Relaxed structures: InN

In InN, one N atom in 18 was replaced by F, Cl or Sb. All runs used one cell of 36 atoms, in which the atoms and the lattice relaxed.

F substituting for N in InN (P63mc), 1 in 18, relaxed in r2SCAN:
{"group": "R3m", "cell": {"a": 10.694, "c": 17.344}, "sites": [["F", "3a", 0, 0, 0.6755], ["In", "3a", 0, 0, 0.2226], ["In", "3a", 0, 0, 0.5406], ["In", "3a", 0, 0, 0.8892], ["In", "9b", 0.2141, 0.4282, 0.3923], ["In", "9b", 0.221, 0.4421, 0.0534], ["In", "9b", 0.2212, 0.1106, 0.0563], ["In", "18c", 0.0008, 0.3339, 0.8888], ["N", "3a", 0, 0, 0.0147], ["N", "3a", 0, 0, 0.3494], ["N", "9b", 0.2212, 0.4423, 0.1802], ["N", "9b", 0.2217, 0.1109, 0.182], ["N", "9b", 0.2222, 0.1111, 0.849], ["N", "18c", 0.0015, 0.3334, 0.6809]]}

F substituting for N in InN (P63mc), 1 in 18, relaxed in PBEsol:
{"group": "R3m", "cell": {"a": 10.662, "c": 17.312}, "sites": [["F", "3a", 0, 0, 0.6758], ["In", "3a", 0, 0, 0.2226], ["In", "3a", 0, 0, 0.5406], ["In", "3a", 0, 0, 0.8893], ["In", "9b", 0.214, 0.428, 0.3925], ["In", "9b", 0.2211, 0.4421, 0.0535], ["In", "9b", 0.2212, 0.1106, 0.0563], ["In", "18c", 0.0008, 0.334, 0.8888], ["N", "3a", 0, 0, 0.0146], ["N", "3a", 0, 0, 0.3492], ["N", "9b", 0.2211, 0.4421, 0.18], ["N", "9b", 0.2217, 0.1109, 0.1819], ["N", "9b", 0.2222, 0.1111, 0.8491], ["N", "18c", 0.0015, 0.3335, 0.6808]]}

Cl substituting for N in InN (P63mc), 1 in 18, relaxed in r2SCAN:
{"group": "R3m", "cell": {"a": 10.769, "c": 17.498}, "sites": [["Cl", "3a", 0, 0, 0.6775], ["In", "3a", 0, 0, 0.2232], ["In", "3a", 0, 0, 0.524], ["In", "3a", 0, 0, 0.8894], ["In", "9b", 0.2013, 0.4025, 0.3979], ["In", "9b", 0.2192, 0.4384, 0.0512], ["In", "9b", 0.2199, 0.1099, 0.0571], ["In", "18c", 0.001, 0.3322, 0.2226], ["N", "3a", 0, 0, 0.0145], ["N", "3a", 0, 0, 0.351], ["N", "9b", 0.2199, 0.4397, 0.1775], ["N", "9b", 0.2214, 0.4428, 0.5177], ["N", "9b", 0.2219, 0.1109, 0.1825], ["N", "18c", 0.0033, 0.3351, 0.6805]]}

Cl substituting for N in InN (P63mc), 1 in 18, relaxed in PBEsol:
{"group": "R3m", "cell": {"a": 10.734, "c": 17.463}, "sites": [["Cl", "3a", 0, 0, 0.6775], ["In", "3a", 0, 0, 0.2232], ["In", "3a", 0, 0, 0.5245], ["In", "3a", 0, 0, 0.8894], ["In", "9b", 0.2013, 0.4027, 0.398], ["In", "9b", 0.2193, 0.4386, 0.0513], ["In", "9b", 0.2198, 0.1099, 0.0572], ["In", "18c", 0.001, 0.3322, 0.2226], ["N", "3a", 0, 0, 0.0143], ["N", "3a", 0, 0, 0.3507], ["N", "9b", 0.2198, 0.4395, 0.1776], ["N", "9b", 0.2214, 0.4429, 0.5177], ["N", "9b", 0.2218, 0.1109, 0.1824], ["N", "18c", 0.0034, 0.3352, 0.6804]]}

Sb substituting for N in InN (P63mc), 1 in 18, relaxed in r2SCAN:
{"group": "R3m", "cell": {"a": 10.802, "c": 17.499}, "sites": [["In", "3a", 0, 0, 0.22], ["In", "3a", 0, 0, 0.527], ["In", "3a", 0, 0, 0.8881], ["In", "9b", 0.2033, 0.4067, 0.4], ["In", "9b", 0.2201, 0.4401, 0.0497], ["In", "9b", 0.2221, 0.4442, 0.7217], ["In", "18c", 0.0001, 0.3379, 0.8902], ["N", "3a", 0, 0, 0.0147], ["N", "3a", 0, 0, 0.3477], ["N", "9b", 0.2187, 0.4374, 0.1735], ["N", "9b", 0.2187, 0.4375, 0.5228], ["N", "9b", 0.2219, 0.4438, 0.8481], ["N", "18c", 0.0007, 0.3373, 0.681], ["Sb", "3a", 0, 0, 0.6778]]}

Sb substituting for N in InN (P63mc), 1 in 18, relaxed in PBEsol:
{"group": "R3m", "cell": {"a": 10.767, "c": 17.466}, "sites": [["In", "3a", 0, 0, 0.2202], ["In", "3a", 0, 0, 0.5265], ["In", "3a", 0, 0, 0.888], ["In", "9b", 0.2034, 0.4069, 0.4001], ["In", "9b", 0.22, 0.44, 0.0497], ["In", "9b", 0.2221, 0.4442, 0.7219], ["In", "18c", 0.0046, 0.3334, 0.2236], ["N", "3a", 0, 0, 0.0146], ["N", "3a", 0, 0, 0.3477], ["N", "9b", 0.2186, 0.4372, 0.1735], ["N", "9b", 0.2188, 0.4377, 0.5228], ["N", "9b", 0.2219, 0.4437, 0.8482], ["N", "18c", 0.0009, 0.3371, 0.681], ["Sb", "3a", 0, 0, 0.6772]]}
